Relaxed structures: Zr2Ru3NiSi2Ge

In Zr2Ru3NiSi2Ge, every Ni atom was replaced by Co, Pd, Ir or Pt. Each began in the structure of Zr2Ru3NiSi2Ge, and the atoms and the lattice relaxed within its symmetry.

Zr2Ru3NiSi2Ge (Amm2), relaxed in BEEF-vdW (VASP):
{"group": "Amm2", "cell": {"a": 3.827, "b": 10.867, "c": 6.678}, "sites": [["Ge", "2b", 0.5, 0, 0.9672], ["Ni", "2b", 0.5, 0, 0.5682], ["Ru", "2a", 0, 0, 0.2449], ["Ru", "4d", 0, 0.1346, 0.8756], ["Si", "4d", 0, 0.1476, 0.5146], ["Zr", "4e", 0.5, 0.2064, 0.2197]]}

Zr2Ru3NiSi2Ge (Amm2), relaxed in HSEsol (our DFT code):
{"group": "Amm2", "cell": {"a": 3.75, "b": 10.672, "c": 6.581}, "sites": [["Ge", "2b", 0.5, 0, 0.9669], ["Ni", "2b", 0.5, 0, 0.5698], ["Ru", "2a", 0, 0, 0.2448], ["Ru", "4d", 0, 0.1339, 0.8747], ["Si", "4d", 0, 0.1458, 0.5151], ["Zr", "4e", 0.5, 0.2061, 0.2194]]}

Zr2Ru3CoSi2Ge (Amm2), relaxed in PBEsol (our DFT code):
{"group": "Amm2", "cell": {"a": 3.809, "b": 10.552, "c": 6.602}, "sites": [["Co", "2b", 0.5, 0, 0.5671], ["Ge", "2b", 0.5, 0, 0.9523], ["Ru", "2a", 0, 0, 0.2407], ["Ru", "4d", 0, 0.1353, 0.8773], ["Si", "4d", 0, 0.1448, 0.5188], ["Zr", "4e", 0.5, 0.2023, 0.2238]]}

Zr2Ru3CoSi2Ge (Amm2), relaxed in BEEF-vdW (VASP):
{"group": "Amm2", "cell": {"a": 3.851, "b": 10.7, "c": 6.679}, "sites": [["Co", "2b", 0.5, 0, 0.5682], ["Ge", "2b", 0.5, 0, 0.9548], ["Ru", "2a", 0, 0, 0.242], ["Ru", "4d", 0, 0.1355, 0.8761], ["Si", "4d", 0, 0.1456, 0.5179], ["Zr", "4e", 0.5, 0.2032, 0.2235]]}

Zr2Ru3CoSi2Ge (Amm2), relaxed in HSE06 (our DFT code):
{"group": "Amm2", "cell": {"a": 3.837, "b": 10.523, "c": 6.6}, "sites": [["Co", "2b", 0.5, 0, 0.5671], ["Ge", "2b", 0.5, 0, 0.9551], ["Ru", "2a", 0, 0, 0.2446], ["Ru", "4d", 0, 0.1335, 0.8739], ["Si", "4d", 0, 0.1462, 0.5176], ["Zr", "4e", 0.5, 0.2035, 0.2251]]}

Zr2Ru3CoSi2Ge (Amm2), relaxed in HSEsol (our DFT code):
{"group": "Amm2", "cell": {"a": 3.804, "b": 10.458, "c": 6.563}, "sites": [["Co", "2b", 0.5, 0, 0.5675], ["Ge", "2b", 0.5, 0, 0.9538], ["Ru", "2a", 0, 0, 0.2436], ["Ru", "4d", 0, 0.1337, 0.8746], ["Si", "4d", 0, 0.1455, 0.5182], ["Zr", "4e", 0.5, 0.2029, 0.2247]]}

Zr2Ru3PdSi2Ge (Amm2), relaxed in PBEsol (our DFT code):
{"group": "Amm2", "cell": {"a": 3.845, "b": 10.763, "c": 6.611}, "sites": [["Ge", "2b", 0.5, 0, 0.9781], ["Pd", "2b", 0.5, 0, 0.5759], ["Ru", "2a", 0, 0, 0.244], ["Ru", "4d", 0, 0.1322, 0.8732], ["Si", "4d", 0, 0.153, 0.5097], ["Zr", "4e", 0.5, 0.2085, 0.2182]]}

Zr2Ru3PdSi2Ge (Amm2), relaxed in BEEF-vdW (VASP):
{"group": "Amm2", "cell": {"a": 3.879, "b": 10.956, "c": 6.691}, "sites": [["Ge", "2b", 0.5, 0, 0.9818], ["Pd", "2b", 0.5, 0, 0.5777], ["Ru", "2a", 0, 0, 0.2453], ["Ru", "4d", 0, 0.1326, 0.8722], ["Si", "4d", 0, 0.1539, 0.5081], ["Zr", "4e", 0.5, 0.2096, 0.2173]]}

Zr2Ru3PdSi2Ge (Amm2), relaxed in HSE06 (our DFT code):
{"group": "Amm2", "cell": {"a": 3.841, "b": 10.795, "c": 6.636}, "sites": [["Ge", "2b", 0.5, 0, 0.9813], ["Pd", "2b", 0.5, 0, 0.5788], ["Ru", "2a", 0, 0, 0.2451], ["Ru", "4d", 0, 0.1326, 0.8704], ["Si", "4d", 0, 0.1523, 0.5083], ["Zr", "4e", 0.5, 0.2095, 0.2187]]}

Zr2Ru3PdSi2Ge (Amm2), relaxed in HSEsol (our DFT code):
{"group": "Amm2", "cell": {"a": 3.818, "b": 10.711, "c": 6.594}, "sites": [["Ge", "2b", 0.5, 0, 0.9801], ["Pd", "2b", 0.5, 0, 0.5783], ["Ru", "2a", 0, 0, 0.2447], ["Ru", "4d", 0, 0.1323, 0.871], ["Si", "4d", 0, 0.1522, 0.5088], ["Zr", "4e", 0.5, 0.209, 0.2186]]}

Zr2Ru3IrSi2Ge (Amm2), relaxed in PBEsol (our DFT code):
{"group": "Amm2", "cell": {"a": 3.89, "b": 10.517, "c": 6.604}, "sites": [["Ge", "2b", 0.5, 0, 0.9625], ["Ir", "2b", 0.5, 0, 0.5695], ["Ru", "2a", 0, 0, 0.2407], ["Ru", "4d", 0, 0.1329, 0.8742], ["Si", "4d", 0, 0.1511, 0.5149], ["Zr", "4e", 0.5, 0.2036, 0.2245]]}

Zr2Ru3IrSi2Ge (Amm2), relaxed in BEEF-vdW (VASP):
{"group": "Amm2", "cell": {"a": 3.932, "b": 10.643, "c": 6.687}, "sites": [["Ge", "2b", 0.5, 0, 0.9634], ["Ir", "2b", 0.5, 0, 0.5698], ["Ru", "2a", 0, 0, 0.2412], ["Ru", "4d", 0, 0.1337, 0.8735], ["Si", "4d", 0, 0.1511, 0.5146], ["Zr", "4e", 0.5, 0.2041, 0.2247]]}

Zr2Ru3IrSi2Ge (Amm2), relaxed in HSE06 (our DFT code):
{"group": "Amm2", "cell": {"a": 3.899, "b": 10.496, "c": 6.619}, "sites": [["Ge", "2b", 0.5, 0, 0.9626], ["Ir", "2b", 0.5, 0, 0.5705], ["Ru", "2a", 0, 0, 0.2424], ["Ru", "4d", 0, 0.1327, 0.8718], ["Si", "4d", 0, 0.1506, 0.5146], ["Zr", "4e", 0.5, 0.204, 0.2258]]}

Zr2Ru3IrSi2Ge (Amm2), relaxed in HSEsol (our DFT code):
{"group": "Amm2", "cell": {"a": 3.874, "b": 10.437, "c": 6.578}, "sites": [["Ge", "2b", 0.5, 0, 0.9629], ["Ir", "2b", 0.5, 0, 0.5709], ["Ru", "2a", 0, 0, 0.2421], ["Ru", "4d", 0, 0.1323, 0.8721], ["Si", "4d", 0, 0.1508, 0.5146], ["Zr", "4e", 0.5, 0.2038, 0.2254]]}

Zr2Ru3PtSi2Ge (Amm2), relaxed in PBEsol (our DFT code):
{"group": "Amm2", "cell": {"a": 3.881, "b": 10.649, "c": 6.606}, "sites": [["Ge", "2b", 0.5, 0, 0.9756], ["Pt", "2b", 0.5, 0, 0.5718], ["Ru", "2a", 0, 0, 0.2441], ["Ru", "4d", 0, 0.1322, 0.8724], ["Si", "4d", 0, 0.1535, 0.511], ["Zr", "4e", 0.5, 0.2072, 0.2208]]}

Zr2Ru3PtSi2Ge (Amm2), relaxed in BEEF-vdW (VASP):
{"group": "Amm2", "cell": {"a": 3.922, "b": 10.804, "c": 6.686}, "sites": [["Ge", "2b", 0.5, 0, 0.9775], ["Pt", "2b", 0.5, 0, 0.5726], ["Ru", "2a", 0, 0, 0.2449], ["Ru", "4d", 0, 0.1329, 0.8717], ["Si", "4d", 0, 0.1539, 0.5101], ["Zr", "4e", 0.5, 0.208, 0.2206]]}

Zr2Ru3PtSi2Ge (Amm2), relaxed in HSE06 (our DFT code):
{"group": "Amm2", "cell": {"a": 3.887, "b": 10.649, "c": 6.623}, "sites": [["Ge", "2b", 0.5, 0, 0.9783], ["Pt", "2b", 0.5, 0, 0.5758], ["Ru", "2a", 0, 0, 0.2457], ["Ru", "4d", 0, 0.1323, 0.869], ["Si", "4d", 0, 0.1528, 0.5093], ["Zr", "4e", 0.5, 0.2084, 0.2217]]}

Zr2Ru3PtSi2Ge (Amm2), relaxed in HSEsol (our DFT code):
{"group": "Amm2", "cell": {"a": 3.862, "b": 10.578, "c": 6.582}, "sites": [["Ge", "2b", 0.5, 0, 0.9778], ["Pt", "2b", 0.5, 0, 0.5757], ["Ru", "2a", 0, 0, 0.2454], ["Ru", "4d", 0, 0.1319, 0.8694], ["Si", "4d", 0, 0.1529, 0.5096], ["Zr", "4e", 0.5, 0.208, 0.2215]]}
